Orthorhombic Mg2CdZn2O5 from first principles

The starting structure is that of ZnO (F-43m), with 2/5 of the Zn replaced by Mg and 1/5 of the Zn replaced by Cd in one ordered arrangement.

r2SCAN: meta-GGA DFT, gave the structure
HSEsol: hybrid DFT, at the r2SCAN geometry
PBEsol: plane-wave DFT, relaxed for itself

Computing times, on virtual CPUs of a shared Intel Xeon (Granite Rapids) server
Method | k-points | One run
r2SCAN | 7×7×7 | 1.7 min on 2 CPUs
PBEsol | 7×7×7 | 2.1 min on 1 CPU
r2SCAN+D3(BJ)-ATM | 7×7×7 | 95 s on 1 CPU
HSEsol | 4×4×4 | 78 s on 6 CPUs
One run is the wall time to compute the 10-atom cell from scratch, at fixed geometry with those k-points, plus any analysis of its bands, orbitals and charges, which differs between methods.

data_Mg2CdZn2O5
_symmetry_space_group_name_H-M 'Imm2'
_symmetry_Int_Tables_number 44
_cell_length_a 3.283
_cell_length_b 3.286
_cell_length_c 23.389
_cell_angle_alpha 90
_cell_angle_beta 90
_cell_angle_gamma 90
loop_
_atom_site_label
_atom_site_fract_x
_atom_site_fract_y
_atom_site_fract_z
O1 0 0.5 0.4444
O2 0.5 0 0.3498
O3 0 0.5 0.2559
O4 0.5 0 0.1616
O5 0 0.5 0.0384
Mg1 0 0 0.8033
Mg2 0 0 0.2082
Zn1 0 0 0.9914
Zn2 0 0 0.3972
Cd1 0 0 0.5999

Mg has 4 O at 1.97 to 1.99 Å; Zn has 4 O at 1.98 Å; Cd has 4 O at 2.18 to 2.19 Å.

Property | Method and value
Band gap (eV) | r2SCAN gives 1.33, HSEsol gives 2.36, PBEsol gives 0.85
Formation energy (eV/atom) | r2SCAN gives −2.004, PBEsol gives −1.828
Volume per atom (Å³) | r2SCAN gives 12.61, PBEsol gives 12.60
Mean static permittivity | r2SCAN gives 8.0
Bulk modulus (GPa) | PBEsol gives 126
Harmonic-mean electron mass (m_e) | r2SCAN gives 0.276, PBEsol gives 0.215

In r2SCAN the gap is direct; the valence edge is mainly O p.

At 0 K, r2SCAN finds no imaginary vibration at the zone centre.